Computed properties of Ba2FeZnN (P4/mmm)

This crystal was derived from Ba2CoZnN (P4/mmm) by replacing Co by Fe.

How was it computed?
Structure relaxed by r2SCAN in our DFT code. Relaxed separately: the hybrid HSE06 (our DFT code), PBEsol (our DFT code) and the machine-learned potential SevenNet-l3i5.

Computing times, on virtual CPUs of a shared AMD EPYC server
Method | k-points | One run
r2SCAN (our DFT code) | 7×7×11 | 57 s on 1 CPU
r2SCAN (VASP) | 7×7×11 | not given
PBEsol (our DFT code) | 7×7×11 | 27 s on 1 CPU
SCAN+rVV10 (VASP) | 7×7×11 | not given
r2SCAN+rVV10 (our DFT code) | 7×7×11 | 30 s on 1 CPU
HSE06 (our DFT code) | 6×6×9 | 48 s on 4 CPUs
SevenNet-l3i5 | n/a | under 1 s on 1 CPU
One run is the wall time to compute the 5-atom cell from scratch, at fixed geometry with those k-points, plus any analysis of its bands, orbitals and charges, which differs between methods.

The properties listed below are for a state without spin. A further run found that under PBEsol a magnetic state lies lower, so the missing moment comes from the set-up and isn't that functional's prediction. Bulk Ba2FeZnN was computed without spin, since parallel spins gain little or nothing in it. At its relaxed geometry under PBEsol, an antiparallel start keeps its moments and ends about 105 meV per magnetic atom lower, so the moment, gap and stability given are not the ground state's. HSE06 tends to make a metal's bands too wide and its moments too large, so a GGA is often nearer to measurement. The density of states is a broadened average over interpolated bands, and can be 20% or more from the value at the Fermi level itself.

Where are the atoms?
The crystal is tetragonal (P4/mmm). Its primitive cell in extended XYZ format, in Å:
5
Lattice="5.7748 0 0 0 5.7748 0 0 0 3.5604" pbc="T T T"
N 0 0 1.78
Fe 0 0 0
Zn 2.887 2.887 0
Ba 0 2.887 1.78
Ba 2.887 0 1.78

What is known of its stability?
At 0 K, PBEsol finds no imaginary vibration at the zone centre, though SevenNet-l3i5 finds it unstable, with imaginary vibration in a supercell of 80 atoms (down to 28i cm⁻¹).

What does the calculation predict?
Property | Method and value
Formation energy (eV/atom) | r2SCAN gives −0.156, HSE06 gives 0.128, PBEsol gives −0.273, SevenNet-l3i5 gives −0.248
Volume per atom (Å³) | r2SCAN gives 23.75, HSE06 gives 23.59, PBEsol gives 22.71, SevenNet-l3i5 gives 25.26
Bulk modulus (GPa) | r2SCAN gives 58, HSE06 gives 57, PBEsol gives 61, SevenNet-l3i5 gives 49
Density of states at E_F (states/eV per atom) | r2SCAN gives 0.68, HSE06 gives 0.59, PBEsol gives 0.78
Shear modulus (GPa) | r2SCAN gives 30, HSE06 gives 30, PBEsol gives 30, SevenNet-l3i5 gives 26
Debye temperature from elasticity (K) | r2SCAN gives 264, HSE06 gives 262, PBEsol gives 262, SevenNet-l3i5 gives 248

It has no band gap in r2SCAN. It has none in HSE06 either. PBEsol+DMFT in the program w2dynamics has no result, as it moved more charge than its fixed density allows.